Ag2InBiCl6 (R3)

This crystal was modelled from Na2InBiCl6 (R3) by replacing Na by Ag.

Method
We optimised the atoms and lattice with plane-wave r2SCAN in our DFT code, keeping the symmetry. We then ran the hybrid HSE06 (our DFT code) on the result. For comparison we relaxed it with PBEsol (our DFT code).

Computing times, on virtual CPUs of a shared Intel Xeon server
Method | k-points | One run
r2SCAN (our DFT code) | 4×4×4 | 2.8 min on 2 CPUs
PBEsol (our DFT code) | 4×4×4 | 1.7 min on 1 CPU
LAK (VASP) | 4×4×4 | not given
HSE06 (our DFT code) | 3×3×3 | 3.2 min on 2 CPUs
DD-RSH-CAM (our DFT code) | 3×3×3 | 6.4 min on 2 CPUs
HSE06+BSE (VASP) | 4×4×4 | not given
One run is the wall time to compute the 10-atom cell from scratch, at fixed geometry with those k-points, plus any analysis of its bands, orbitals and charges, which differs between methods. One run of DD-RSH-CAM (our DFT code) leaves out the run for its permittivity. The time of a method with +BSE in its name includes its semilocal bands and screening, but not the run whose gap it borrows.

Spin-orbit coupling is left out of the properties listed below, though the crystal holds Bi.

Structure
data_Ag2InBiCl6
_symmetry_space_group_name_H-M 'R3'
_symmetry_Int_Tables_number 146
_cell_length_a 7.15
_cell_length_b 7.15
_cell_length_c 19.146
_cell_angle_alpha 90
_cell_angle_beta 90
_cell_angle_gamma 120
loop_
_atom_site_label
_atom_site_fract_x
_atom_site_fract_y
_atom_site_fract_z
Ag1 0 0 0.0065
Ag2 0 0 0.4826
Cl1 0.0065 0.3289 0.0856
Cl2 0.0172 0.5969 0.2578
In1 0 0 0.2003
Bi1 0 0 0.6808

Properties
Property | r2SCAN | HSE06 | PBEsol
Band gap (eV) | 3.00 | 3.71 | 2.35
Formation energy (eV/atom) | −0.908 | n/a | −0.746
Volume per atom (Å³) | 28.26 | n/a | 27.05
Mean static permittivity | 19.3 | n/a | 17.0
Bulk modulus (GPa) | n/a | n/a | 29
Harmonic-mean electron mass (m_e) | n/a | n/a | 1.905

In r2SCAN the gap is indirect; the valence edge is mainly Cl p and Ag d; the conduction edge is mainly Ag s and Bi p. Local-orbital optB88-vdW in the program CP2K has no result, as it failed a test of convergence. The machine-learned potential SevenNet-l3i5 has no result, as it relaxes the crystal to another structure. Excitons were added by the Bethe-Salpeter equation (HSE06+BSE, in VASP), on r2SCAN bands moved rigidly to the gap of HSE06. In tests, such excitons' binding energies lay 10 to 90% above those of published calculations. The ions are held still. In a polar crystal their screening weakens the real binding, at times severalfold if it is well under 1 eV. The equation's k-mesh and limited bands can put its refractive index 5% off, or 10% near the absorption edge. HSE06's gap is often 1 to 3 eV too narrow in a wide-gap crystal, and about 1 eV in a thin film, which puts the excitons too low by as much, and an index up to 15% too high. In HSE06+BSE, the lowest direct exciton's binding energy is 0.72 eV, the lowest bright exciton's energy is 3.05 eV and the mean refractive index at 589 nm is 2.33. The binding energy counts from the smallest direct gap, and that exciton is bright.

Stability
At 0 K, r2SCAN finds no imaginary vibration at the zone centre.